Relaxed structures: Sn

The amount of Pb in Sn was varied, by putting it in place of one Sn atom in cells of 32, 16 and 8 atoms. In each cell the atoms and the lattice relaxed.

Pb substituting for Sn in Sn (I41/amd), 3.12% Pb, relaxed in PBEsol (VASP):
{"group": "I-4m2", "cell": {"a": 11.703, "c": 12.624}, "sites": [["Pb", "2d", 0, 0.5, 0.75], ["Sn", "2a", 0, 0, 0], ["Sn", "2b", 0, 0, 0.5], ["Sn", "2c", 0, 0.5, 0.25], ["Sn", "4e", 0, 0, 0.2523], ["Sn", "4f", 0, 0.5, 0.004], ["Sn", "8i", 0, 0.244, 0.815], ["Sn", "8i", 0, 0.25, 0.0637], ["Sn", "8i", 0, 0.2502, 0.3133], ["Sn", "8i", 0, 0.2513, 0.5632], ["Sn", "16j", 0.2495, 0.2499, 0.375]]}

Pb substituting for Sn in Sn (I41/amd), 6.25% Pb, relaxed in PBEsol (VASP):
{"group": "I-42m", "cell": {"a": 8.304, "c": 12.631}, "sites": [["Pb", "2b", 0, 0, 0.5], ["Sn", "2a", 0, 0, 0], ["Sn", "4e", 0, 0, 0.246], ["Sn", "8h", 0, 0.5, 0.1249], ["Sn", "8i", 0.2445, 0.2445, 0.9336], ["Sn", "8i", 0.2485, 0.2485, 0.6851]]}

Pb substituting for Sn in Sn (I41/amd), 12.5% Pb, relaxed in PBEsol (VASP):
{"group": "I-42m", "cell": {"a": 8.299, "c": 6.392}, "sites": [["Pb", "2a", 0, 0, 0], ["Sn", "2b", 0, 0, 0.5], ["Sn", "4d", 0, 0.5, 0.25], ["Sn", "8i", 0.2424, 0.2424, 0.3609]]}
